Relaxed structures: GeSiCSn

Hydrostatic pressure was applied to GeSiCSn. The atoms and the lattice relaxed at each pressure.

GeSiCSn (Cc), relaxed in HSE06 (our DFT code):
{"group": "Cc", "cell": {"a": 7.491, "b": 7.491, "c": 6.155, "beta": 124.79}, "sites": [["C", "4a", 0.0182, 0.0988, 0.2508], ["Ge", "4a", 0.477, 0.1429, 0.249], ["Si", "4a", 0.0952, 0.0898, 0.0017], ["Sn", "4a", 0.1596, 0.3458, 0.4985]]}

GeSiCSn (Cc), relaxed in PBEsol (our DFT code):
{"group": "Cc", "cell": {"a": 7.493, "b": 7.498, "c": 6.146, "beta": 124.88}, "sites": [["C", "4a", 0.0188, 0.0981, 0.2511], ["Ge", "4a", 0.4766, 0.1437, 0.2489], ["Si", "4a", 0.0949, 0.0892, 0.002], ["Sn", "4a", 0.1597, 0.3458, 0.4979]]}

GeSiCSn (Cc), relaxed in r2SCAN (our DFT code):
{"group": "Cc", "cell": {"a": 7.502, "b": 7.505, "c": 6.173, "beta": 124.73}, "sites": [["C", "4a", 0.0189, 0.098, 0.2508], ["Ge", "4a", 0.4768, 0.1433, 0.2491], ["Si", "4a", 0.0958, 0.0904, 0.0017], ["Sn", "4a", 0.1585, 0.3466, 0.4984]]}

GeSiCSn (Cc), relaxed in LDA (GPAW):
{"group": "Cc", "cell": {"a": 7.433, "b": 7.438, "c": 6.111, "beta": 124.89}, "sites": [["C", "4a", 0.018, 0.0991, 0.251], ["Ge", "4a", 0.4777, 0.1428, 0.249], ["Si", "4a", 0.0948, 0.0892, 0.0019], ["Sn", "4a", 0.1595, 0.3456, 0.4981]]}

GeSiCSn (Cc), relaxed in SG4 (VASP):
{"group": "Cc", "cell": {"a": 7.477, "b": 7.482, "c": 6.121, "beta": 124.93}, "sites": [["C", "4a", 0.0188, 0.0978, 0.2513], ["Ge", "4a", 0.4761, 0.144, 0.2487], ["Si", "4a", 0.0946, 0.0888, 0.0022], ["Sn", "4a", 0.1606, 0.3452, 0.4978]]}

GeSiCSn (Cc), relaxed in HISS (our DFT code):
{"group": "Cc", "cell": {"a": 7.44, "b": 7.442, "c": 6.132, "beta": 124.76}, "sites": [["C", "4a", 0.0178, 0.0997, 0.2507], ["Ge", "4a", 0.4776, 0.1425, 0.2491], ["Si", "4a", 0.0955, 0.0902, 0.0015], ["Sn", "4a", 0.1592, 0.346, 0.4986]]}

GeSiCSn (Cc), at 2.5 GPa, relaxed in HSE06 (our DFT code):
{"group": "Cc", "cell": {"a": 7.439, "b": 7.44, "c": 6.112, "beta": 124.82}, "sites": [["C", "4a", 0.0181, 0.0989, 0.2508], ["Ge", "4a", 0.4769, 0.1429, 0.249], ["Si", "4a", 0.0952, 0.0898, 0.0017], ["Sn", "4a", 0.1598, 0.3456, 0.4985]]}

GeSiCSn (Cc), at 2.5 GPa, relaxed in PBEsol (our DFT code):
{"group": "Cc", "cell": {"a": 7.439, "b": 7.443, "c": 6.101, "beta": 124.92}, "sites": [["C", "4a", 0.0186, 0.0982, 0.2511], ["Ge", "4a", 0.4765, 0.1436, 0.2489], ["Si", "4a", 0.095, 0.0893, 0.0021], ["Sn", "4a", 0.1598, 0.3457, 0.4979]]}

GeSiCSn (Cc), at 2.5 GPa, relaxed in r2SCAN (our DFT code):
{"group": "Cc", "cell": {"a": 7.447, "b": 7.452, "c": 6.129, "beta": 124.77}, "sites": [["C", "4a", 0.0188, 0.098, 0.2509], ["Ge", "4a", 0.4768, 0.1433, 0.2491], ["Si", "4a", 0.0958, 0.0905, 0.0018], ["Sn", "4a", 0.1587, 0.3465, 0.4983]]}

GeSiCSn (Cc), at 2.5 GPa, relaxed in LDA (GPAW):
{"group": "Cc", "cell": {"a": 7.383, "b": 7.387, "c": 6.069, "beta": 124.93}, "sites": [["C", "4a", 0.0178, 0.0992, 0.251], ["Ge", "4a", 0.4777, 0.1427, 0.249], ["Si", "4a", 0.0949, 0.0893, 0.002], ["Sn", "4a", 0.1597, 0.3456, 0.498]]}

GeSiCSn (Cc), at 2.5 GPa, relaxed in HISS (our DFT code):
{"group": "Cc", "cell": {"a": 7.394, "b": 7.394, "c": 6.093, "beta": 124.8}, "sites": [["C", "4a", 0.0178, 0.0998, 0.2508], ["Ge", "4a", 0.4775, 0.1425, 0.2491], ["Si", "4a", 0.0954, 0.0902, 0.0015], ["Sn", "4a", 0.1594, 0.346, 0.4987]]}

GeSiCSn (Cc), at 5 GPa, relaxed in HSE06 (our DFT code):
{"group": "Cc", "cell": {"a": 7.393, "b": 7.394, "c": 6.071, "beta": 124.85}, "sites": [["C", "4a", 0.0179, 0.0988, 0.2509], ["Ge", "4a", 0.4769, 0.1429, 0.2489], ["Si", "4a", 0.0952, 0.0898, 0.0018], ["Sn", "4a", 0.16, 0.3455, 0.4984]]}

GeSiCSn (Cc), at 5 GPa, relaxed in PBEsol (our DFT code):
{"group": "Cc", "cell": {"a": 7.39, "b": 7.395, "c": 6.06, "beta": 124.95}, "sites": [["C", "4a", 0.0184, 0.0982, 0.2512], ["Ge", "4a", 0.4765, 0.1436, 0.2488], ["Si", "4a", 0.0951, 0.0893, 0.0022], ["Sn", "4a", 0.1599, 0.3457, 0.4978]]}

GeSiCSn (Cc), at 5 GPa, relaxed in LDA (GPAW):
{"group": "Cc", "cell": {"a": 7.338, "b": 7.34, "c": 6.029, "beta": 124.96}, "sites": [["C", "4a", 0.0176, 0.0993, 0.251], ["Ge", "4a", 0.4776, 0.1427, 0.2489], ["Si", "4a", 0.0949, 0.0893, 0.0021], ["Sn", "4a", 0.1598, 0.3455, 0.498]]}

GeSiCSn (Cc), at 5 GPa, relaxed in HISS (our DFT code):
{"group": "Cc", "cell": {"a": 7.351, "b": 7.349, "c": 6.055, "beta": 124.81}, "sites": [["C", "4a", 0.4823, 0.0998, 0.7492], ["Ge", "4a", 0.0227, 0.1425, 0.751], ["Si", "4a", 0.4046, 0.0902, 0.9984], ["Sn", "4a", 0.3404, 0.3459, 0.5013]]}

GeSiCSn (Cc), at 10 GPa, relaxed in HSE06 (our DFT code):
{"group": "Cc", "cell": {"a": 7.312, "b": 7.311, "c": 6.0, "beta": 124.9}, "sites": [["C", "4a", 0.4823, 0.0988, 0.7491], ["Ge", "4a", 0.0233, 0.1428, 0.7512], ["Si", "4a", 0.4047, 0.0898, 0.998], ["Sn", "4a", 0.3397, 0.3454, 0.5017]]}

GeSiCSn (Cc), at 10 GPa, relaxed in PBEsol (our DFT code):
{"group": "Cc", "cell": {"a": 7.306, "b": 7.308, "c": 5.986, "beta": 125.01}, "sites": [["C", "4a", 0.0182, 0.0983, 0.2512], ["Ge", "4a", 0.4764, 0.1436, 0.2487], ["Si", "4a", 0.0952, 0.0894, 0.0025], ["Sn", "4a", 0.1602, 0.3456, 0.4976]]}

GeSiCSn (Cc), at 10 GPa, relaxed in r2SCAN (our DFT code):
{"group": "Cc", "cell": {"a": 7.317, "b": 7.317, "c": 6.016, "beta": 124.84}, "sites": [["C", "4a", 0.0184, 0.0981, 0.2509], ["Ge", "4a", 0.4765, 0.1431, 0.2489], ["Si", "4a", 0.0959, 0.0905, 0.002], ["Sn", "4a", 0.1592, 0.3462, 0.4982]]}

GeSiCSn (Cc), at 10 GPa, relaxed in LDA (GPAW):
{"group": "Cc", "cell": {"a": 7.258, "b": 7.259, "c": 5.959, "beta": 125.01}, "sites": [["C", "4a", 0.0174, 0.0993, 0.251], ["Ge", "4a", 0.4775, 0.1426, 0.2488], ["Si", "4a", 0.095, 0.0893, 0.0023], ["Sn", "4a", 0.1601, 0.3453, 0.4978]]}

GeSiCSn (Cc), at 10 GPa, relaxed in SG4 (VASP):
{"group": "Cc", "cell": {"a": 7.299, "b": 7.297, "c": 5.964, "beta": 125.08}, "sites": [["C", "4a", 0.4819, 0.098, 0.7487], ["Ge", "4a", 0.0241, 0.1437, 0.7515], ["Si", "4a", 0.4051, 0.0891, 0.9974], ["Sn", "4a", 0.3389, 0.3449, 0.5024]]}

GeSiCSn (Cc), at 10 GPa, relaxed in HISS (our DFT code):
{"group": "Cc", "cell": {"a": 7.274, "b": 7.272, "c": 5.987, "beta": 124.85}, "sites": [["C", "4a", 0.4825, 0.0997, 0.7491], ["Ge", "4a", 0.0228, 0.1425, 0.7511], ["Si", "4a", 0.4046, 0.0901, 0.9983], ["Sn", "4a", 0.3401, 0.3457, 0.5015]]}
